Relaxed structures: Pt12Pd3Ga

One point defect at a time was put into Pt12Pd3Ga: Pt vacancy (site 3 of 5); Pd-on-Pt antisite (site 4 of 5). The perfect cell has 32 atoms. Its lattice was held, and the atoms relaxed.

A neutral Pt vacancy (site 3 of 5) in Pt12Pd3Ga (P4/mmm), 32-atom cell, relaxed in r2SCAN:
{"group": "I4mm", "cell": {"a": 5.553, "c": 31.337}, "sites": [["Ga", "4b", 0, 0.5, 0.2509], ["Pd", "4b", 0, 0.5, 0.1257], ["Pd", "4b", 0, 0.5, 0.3744], ["Pd", "4b", 0, 0.5, 0.4983], ["Pt", "2a", 0, 0, 0.1256], ["Pt", "2a", 0, 0, 0.2507], ["Pt", "2a", 0, 0, 0.3741], ["Pt", "2a", 0, 0, 0.5003], ["Pt", "2a", 0, 0, 0.6264], ["Pt", "2a", 0, 0, 0.7515], ["Pt", "2a", 0, 0, 0.9984], ["Pt", "8c", 0.2474, 0.2474, 0.9357], ["Pt", "8c", 0.2482, 0.2482, 0.8123], ["Pt", "8c", 0.2497, 0.2497, 0.0622], ["Pt", "8c", 0.25, 0.25, 0.6898]]}

A neutral Pt vacancy (site 3 of 5) in Pt12Pd3Ga (P4/mmm), 32-atom cell, relaxed in PBEsol:
{"group": "I4mm", "cell": {"a": 5.521, "c": 31.16}, "sites": [["Ga", "4b", 0, 0.5, 0.2509], ["Pd", "4b", 0, 0.5, 0.1254], ["Pd", "4b", 0, 0.5, 0.3746], ["Pd", "4b", 0, 0.5, 0.4984], ["Pt", "2a", 0, 0, 0.1255], ["Pt", "2a", 0, 0, 0.2508], ["Pt", "2a", 0, 0, 0.3743], ["Pt", "2a", 0, 0, 0.4999], ["Pt", "2a", 0, 0, 0.6262], ["Pt", "2a", 0, 0, 0.7515], ["Pt", "2a", 0, 0, 0.9985], ["Pt", "8c", 0.2473, 0.2473, 0.9357], ["Pt", "8c", 0.248, 0.248, 0.8127], ["Pt", "8c", 0.2499, 0.2499, 0.0621], ["Pt", "8c", 0.25, 0.25, 0.6895]]}

A neutral Pd-on-Pt antisite (site 4 of 5) in Pt12Pd3Ga (P4/mmm), 32-atom cell, relaxed in r2SCAN:
32
Lattice="-3.9268 3.9268 0 3.9268 3.9268 0 0 -3.9268 -15.6685" pbc="T T T"
Pd 0 -3.921 -15.661
Pd 0 -0.005 -15.661
Pt -1.954 1.963 -15.666
Pt 1.954 1.963 -15.666
Pd 0 -1.963 -13.701
Pt -1.963 0 -13.705
Pt 1.963 0 -13.705
Pt 0 1.963 -13.703
Pd 0 -0.003 -11.738
Pt -1.953 1.963 -11.725
Pt 1.953 1.963 -11.725
Pd 0 3.93 -11.738
Pt 0 -1.963 -9.753
Pt -1.963 0 -9.743
Pt 1.963 0 -9.743
Pt 0 1.963 -9.722
Ga 0 -0.001 -7.836
Pt -1.969 1.963 -7.835
Pt 1.969 1.963 -7.835
Ga 0 3.927 -7.836
Pt 0 1.963 -5.931
Pt -1.963 3.927 -5.931
Pt 1.963 3.927 -5.931
Pt 0 5.89 -5.934
Pd 0 0.005 -3.936
Pt -1.965 1.963 -3.945
Pt 1.965 1.963 -3.945
Pd 0 3.922 -3.936
Pt 0 1.963 -1.953
Pt -1.963 3.927 -1.958
Pt 1.963 3.927 -1.958
Pt 0 5.89 -1.978

A neutral Pd-on-Pt antisite (site 4 of 5) in Pt12Pd3Ga (P4/mmm), 32-atom cell, relaxed in PBEsol:
32
Lattice="-3.9038 3.9038 0 3.9038 3.9038 0 0 -3.9038 -15.58" pbc="T T T"
Pd 0 -3.9 -15.573
Pd 0 -0.004 -15.573
Pt -1.945 1.952 -15.576
Pt 1.945 1.952 -15.576
Pd 0 -1.952 -13.627
Pt -1.952 0 -13.629
Pt 1.952 0 -13.629
Pt 0 1.952 -13.628
Pd 0 -0.002 -11.68
Pt -1.944 1.952 -11.666
Pt 1.944 1.952 -11.666
Pd 0 3.906 -11.68
Pt 0 -1.952 -9.708
Pt -1.952 0 -9.699
Pt 1.952 0 -9.699
Pt 0 1.952 -9.682
Ga 0 0 -7.792
Pt -1.957 1.952 -7.792
Pt 1.957 1.952 -7.792
Ga 0 3.904 -7.792
Pt 0 1.952 -5.886
Pt -1.952 3.904 -5.886
Pt 1.952 3.904 -5.886
Pt 0 5.856 -5.889
Pd 0 0.004 -3.905
Pt -1.953 1.952 -3.916
Pt 1.953 1.952 -3.916
Pd 0 3.9 -3.905
Pt 0 5.856 -1.961
Pt 0 1.952 -1.941
Pt -1.952 3.904 -1.945
Pt 1.952 3.904 -1.945
